Relaxed structures: Cu2O

Biaxial strain was applied to Cu2O in the (001) plane. Positive strain is tensile. The atoms and the rest of the lattice relaxed, so that the only stress is the imposed one.

Cu2O (Pn-3m), relaxed in LDA (CP2K):
{"group": "Pn-3m", "origin": 2, "cell": {"a": 4.204}, "sites": [["Cu", "4c", 0, 0, 0.5], ["O", "2a", 0.25, 0.25, 0.25]]}

Cu2O (Pn-3m), +0.5% biaxial strain in the (001) plane, relaxed in PBEsol (VASP):
{"group": "P4_2/nnm", "origin": 2, "cell": {"a": 4.253, "c": 4.194}, "sites": [["Cu", "4f", 0, 0, 0], ["O", "2b", 0.25, 0.75, 0.75]]}

Cu2O (Pn-3m), +0.5% biaxial strain in the (001) plane, relaxed in LDA (CP2K):
{"group": "P4_2/nnm", "origin": 2, "cell": {"a": 4.225, "c": 4.166}, "sites": [["Cu", "4f", 0, 0, 0], ["O", "2b", 0.25, 0.75, 0.75]]}

Cu2O (Pn-3m), +1% biaxial strain in the (001) plane, relaxed in PBEsol (VASP):
{"group": "P4_2/nnm", "origin": 2, "cell": {"a": 4.275, "c": 4.156}, "sites": [["Cu", "4f", 0, 0, 0], ["O", "2b", 0.25, 0.75, 0.75]]}

Cu2O (Pn-3m), +1% biaxial strain in the (001) plane, relaxed in LDA (CP2K):
{"group": "P4_2/nnm", "origin": 2, "cell": {"a": 4.246, "c": 4.128}, "sites": [["Cu", "4f", 0, 0, 0], ["O", "2b", 0.25, 0.75, 0.75]]}

Cu2O (Pn-3m), +1.5% biaxial strain in the (001) plane, relaxed in PBEsol (VASP):
{"group": "P4_2/nnm", "origin": 2, "cell": {"a": 4.296, "c": 4.119}, "sites": [["Cu", "4f", 0, 0, 0], ["O", "2b", 0.25, 0.75, 0.75]]}

Cu2O (Pn-3m), +1.5% biaxial strain in the (001) plane, relaxed in LDA (CP2K):
{"group": "P4_2/nnm", "origin": 2, "cell": {"a": 4.267, "c": 4.09}, "sites": [["Cu", "4f", 0, 0, 0], ["O", "2b", 0.25, 0.75, 0.75]]}

Cu2O (Pn-3m), +1.5% biaxial strain in the (001) plane, other dimensions held, relaxed in PBEsol (VASP):
{"group": "P4_2/nnm", "origin": 2, "cell": {"a": 4.296, "c": 4.232}, "sites": [["Cu", "4f", 0, 0, 0], ["O", "2b", 0.25, 0.75, 0.75]]}

Cu2O (Pn-3m), +1.5% biaxial strain in the (001) plane, other dimensions held, relaxed in LDA (CP2K):
{"group": "P4_2/nnm", "origin": 2, "cell": {"a": 4.267, "c": 4.204}, "sites": [["Cu", "4f", 0, 0, 0], ["O", "2b", 0.25, 0.75, 0.75]]}
